Relaxed structures: MoCrO4

A uniaxial stress strained MoCrO4 along [100]. Positive strain is tensile. Indices refer to the conventional cell of the ordered crystal (Cmmm). On the tetragonal axes of the simpler crystal in which Cr and Mo aren't told apart, [100] is of the type <110>. The atoms and the rest of the lattice relaxed, so that the only stress is the imposed one.

MoCrO4 (Cmm2), spin-polarized, relaxed in PBE (VASP):
{"group": "Cmm2", "cell": {"a": 6.548, "b": 6.745, "c": 2.866}, "sites": [["Cr", "2a", 0, 0, 0.0001], ["Mo", "2b", 0, 0.5, 0.5004], ["O", "4d", 0.2053, 0, 0.4997], ["O", "4e", 0, 0.2913, 0.0001]]}

MoCrO4 (Cmm2), -1% uniaxial strain along [100], spin-polarized, relaxed in PBE (VASP):
{"group": "Cmm2", "cell": {"a": 6.483, "b": 6.739, "c": 2.883}, "sites": [["Cr", "2a", 0, 0, 0], ["Mo", "2b", 0, 0.5, 0.5004], ["O", "4d", 0.204, 0, 0.4997], ["O", "4e", 0, 0.2919, 0.0001]]}

MoCrO4 (Cmm2), +1% uniaxial strain along [100], spin-polarized, relaxed in PBE (VASP):
{"group": "Cmmm", "cell": {"a": 6.614, "b": 6.75, "c": 2.851}, "sites": [["Cr", "2a", 0, 0, 0], ["Mo", "2c", 0, 0.5, 0.5], ["O", "4h", 0.2064, 0, 0.5], ["O", "4i", 0, 0.2908, 0]]}

MoCrO4 (Cmm2), +2% uniaxial strain along [100], spin-polarized, relaxed in PBE (VASP):
{"group": "Cmmm", "cell": {"a": 6.679, "b": 6.754, "c": 2.837}, "sites": [["Cr", "2d", 0, 0, 0.5], ["Mo", "2b", 0, 0.5, 0], ["O", "4g", 0.2075, 0, 0], ["O", "4j", 0, 0.2903, 0.5]]}

MoCrO4 (Cmm2), +2% uniaxial strain along [100], other dimensions held, spin-polarized, relaxed in PBE (VASP):
{"group": "Cmmm", "cell": {"a": 6.679, "b": 6.745, "c": 2.866}, "sites": [["Cr", "2d", 0, 0, 0.5], ["Mo", "2b", 0, 0.5, 0], ["O", "4g", 0.2072, 0, 0], ["O", "4j", 0, 0.2915, 0.5]]}
